Crystal record: B5AlSb6 (Cm)

This crystal was built from Ga5AlSb6 (Cm; itself made from GaSb by substitution) by replacing Ga by B.

Method
The geometry is from PBEsol (VASP, 520 eV cutoff) under symmetry constraints. Single-point runs followed with the hybrid HSE06@PBE (GPAW). Values from the machine-learned potential SevenNet-0 follow a separate relaxation.

Computing times, on virtual CPUs of a shared server
Method | k-points | One run
PBEsol (VASP) | 7×7×7 | not given
HSE06@PBE (GPAW) | 4×4×4 | 30 min on 8 CPUs
SevenNet-0 | n/a | under 1 s on 1 CPU
One run is the wall time to compute the 12-atom cell from scratch, at fixed geometry with those k-points, plus any analysis of its bands, orbitals and charges, which differs between methods.

Properties
Property | PBEsol | HSE06@PBE | SevenNet-0
Band gap (eV) | 0.08 | 0.67 | n/a
Formation energy (eV/atom) | 0.386 | n/a | 0.321
Volume per atom (Å³) | 19.62 | n/a | 19.75
Bulk modulus (GPa) | n/a | n/a | 98

Stability
At 0 K, SevenNet-0 finds no imaginary vibration in a supercell of 48 atoms. In PBEsol it is unstable against its elements.

Structure
data_B5AlSb6
_symmetry_space_group_name_H-M 'Cm'
_symmetry_Int_Tables_number 8
_cell_length_a 12.642
_cell_length_b 3.789
_cell_length_c 10.868
_cell_angle_alpha 90
_cell_angle_beta 115.25
_cell_angle_gamma 90
loop_
_atom_site_label
_atom_site_fract_x
_atom_site_fract_y
_atom_site_fract_z
Al1 0.335 0 0.1656
B1 0.0019 0 0.9894
B2 0.6648 0 0.3423
B3 0.003 0 0.5131
B4 0.3317 0 0.6658
B5 0.6628 0 0.8211
Sb1 0.5195 0 0.1196
Sb2 0.1613 0 0.4625
Sb3 0.4984 0 0.6267
Sb4 0.8307 0 0.7883
Sb5 0.1552 0 0.9334
Sb6 0.8356 0 0.3222

Al has 4 Sb at 2.54 to 2.59 Å; B has 4 Sb at 2.24 to 2.34 Å.